Relaxed structures: LiAgGa2S4

In LiAgGa2S4, every S atom was replaced by Se or Te. Each began in the structure of LiAgGa2S4, and the atoms and the lattice relaxed within its symmetry.

LiAgGa2S4 (I-42m), relaxed in LDA (Quantum ESPRESSO):
{"group": "I-42m", "cell": {"a": 5.194, "c": 11.515}, "sites": [["Ag", "2b", 0, 0, 0.5], ["Ga", "4d", 0, 0.5, 0.25], ["Li", "2a", 0, 0, 0], ["S", "8i", 0.24, 0.24, 0.1336]]}

LiAgGa2S4 (I-42m), relaxed in BEEF-vdW (VASP):
{"group": "I-42m", "cell": {"a": 5.344, "c": 11.957}, "sites": [["Ag", "2b", 0, 0, 0.5], ["Ga", "4d", 0, 0.5, 0.25], ["Li", "2a", 0, 0, 0], ["S", "8i", 0.2373, 0.2373, 0.1365]]}

LiAgGa2Se4 (I-42m), relaxed in PBEsol (our DFT code):
{"group": "I-42m", "cell": {"a": 5.536, "c": 12.236}, "sites": [["Ag", "2b", 0, 0, 0.5], ["Ga", "4d", 0, 0.5, 0.25], ["Li", "2a", 0, 0, 0], ["Se", "8i", 0.2418, 0.2418, 0.1325]]}

LiAgGa2Se4 (I-42m), relaxed in LDA (Quantum ESPRESSO):
{"group": "I-42m", "cell": {"a": 5.479, "c": 12.009}, "sites": [["Ag", "2b", 0, 0, 0.5], ["Ga", "4d", 0, 0.5, 0.25], ["Li", "2a", 0, 0, 0], ["Se", "8i", 0.2407, 0.2407, 0.1312]]}

LiAgGa2Se4 (I-42m), relaxed in BEEF-vdW (VASP):
{"group": "I-42m", "cell": {"a": 5.667, "c": 12.52}, "sites": [["Ag", "2b", 0, 0, 0.5], ["Ga", "4d", 0, 0.5, 0.25], ["Li", "2a", 0, 0, 0], ["Se", "8i", 0.2386, 0.2386, 0.1336]]}

LiAgGa2Te4 (I-42m), relaxed in PBEsol (our DFT code):
{"group": "I-42m", "cell": {"a": 6.032, "c": 12.879}, "sites": [["Ag", "2b", 0, 0, 0.5], ["Ga", "4d", 0, 0.5, 0.25], ["Li", "2a", 0, 0, 0], ["Te", "8i", 0.2455, 0.2455, 0.1285]]}

LiAgGa2Te4 (I-42m), relaxed in LDA (Quantum ESPRESSO):
{"group": "I-42m", "cell": {"a": 5.973, "c": 12.68}, "sites": [["Ag", "2b", 0, 0, 0.5], ["Ga", "4d", 0, 0.5, 0.25], ["Li", "2a", 0, 0, 0], ["Te", "8i", 0.2439, 0.2439, 0.1274]]}

LiAgGa2Te4 (I-42m), relaxed in BEEF-vdW (VASP):
{"group": "I-42m", "cell": {"a": 6.183, "c": 13.216}, "sites": [["Ag", "2b", 0, 0, 0.5], ["Ga", "4d", 0, 0.5, 0.25], ["Li", "2a", 0, 0, 0], ["Te", "8i", 0.2429, 0.2429, 0.1294]]}

LiAgGa2Se4 (I-42m), held on the lattice of LiAgGa2S4, relaxed in r2SCAN (our DFT code):
{"group": "I-42m", "cell": {"a": 5.269, "c": 11.864}, "sites": [["Ag", "2b", 0, 0, 0.5], ["Ga", "4d", 0, 0.5, 0.25], ["Li", "2a", 0, 0, 0], ["Se", "8i", 0.2344, 0.2344, 0.1304]]}

LiAgGa2Se4 (I-42m), held on the lattice of LiAgGa2S4, relaxed in PBEsol (our DFT code):
{"group": "I-42m", "cell": {"a": 5.245, "c": 11.722}, "sites": [["Ag", "2b", 0, 0, 0.5], ["Ga", "4d", 0, 0.5, 0.25], ["Li", "2a", 0, 0, 0], ["Se", "8i", 0.2341, 0.2341, 0.1286]]}

LiAgGa2Se4 (I-42m), held on the lattice of LiAgGa2S4, relaxed in LDA (Quantum ESPRESSO):
{"group": "I-42m", "cell": {"a": 5.194, "c": 11.515}, "sites": [["Ag", "2b", 0, 0, 0.5], ["Ga", "4d", 0, 0.5, 0.25], ["Li", "2a", 0, 0, 0], ["Se", "8i", 0.2328, 0.2328, 0.1276]]}

LiAgGa2Se4 (I-42m), held on the lattice of LiAgGa2S4, relaxed in BEEF-vdW (VASP):
{"group": "I-42m", "cell": {"a": 5.344, "c": 11.958}, "sites": [["Ag", "2b", 0, 0, 0.5], ["Ga", "4d", 0, 0.5, 0.25], ["Li", "2a", 0, 0, 0], ["Se", "8i", 0.2326, 0.2326, 0.1296]]}
